Computed properties of TiCr2MoN4 (P-6m2)

TiCr2MoN4 was modelled from TiW2MoN4 (P-6m2; itself made from MoN by substitution) by replacing W by Cr.

How was it computed?
The geometry is from PBE (Quantum ESPRESSO, 80 Ry cutoff) under symmetry constraints. Single-point runs followed with r2SCAN (VASP). Values from the machine-learned potential MACE-MPA-0 follow a separate relaxation.

Computing times, on virtual CPUs of a shared server
Method | k-points | One run
PBE (Quantum ESPRESSO) | 14×14×3 | 3.2 min on 8 CPUs
r2SCAN (VASP) | 14×14×3 | not given
MACE-MPA-0 | n/a | under 1 s on 1 CPU
One run is the wall time to compute the 8-atom cell from scratch, at fixed geometry with those k-points, plus any analysis of its bands, orbitals and charges, which differs between methods.

The density of states is a broadened average over interpolated bands, and can be 20% or more from the value at the Fermi level itself. The spins were started parallel, and another order may lie lower.

Where are the atoms?
The crystal is hexagonal (P-6m2). Its primitive cell in POSCAR format:
TiCr2MoN4
1.0
2.8048 0 0
-1.4024 2.4291 0
0 0 10.6827
N Ti Mo Cr
4 1 1 2
Direct
0.3333 0.6667 0.1323
0.6667 0.3333 0.3708
0.6667 0.3333 0.6292
0.3333 0.6667 0.8677
0 0 0
0 0 0.5
0 0 0.2465
0 0 0.7535

What is known of its stability?
At 0 K, MACE-MPA-0 finds no imaginary vibration in a supercell of 32 atoms.

What does the calculation predict?
Property | PBE | MACE-MPA-0 | r2SCAN
Formation energy (eV/atom) | −0.700 | −0.703 | n/a
Spin moment per atom (μB) | 0.04 | n/a | 0.75
Volume per atom (Å³) | 9.10 | 9.21 | n/a
Bulk modulus (GPa) | n/a | 318 | n/a
Density of states at E_F (states/eV per atom) | 0.61 | n/a | 0.40

It has no band gap in PBE. Local-orbital PBE in the program SIESTA disagrees on the formation energy, giving −0.900 eV/atom.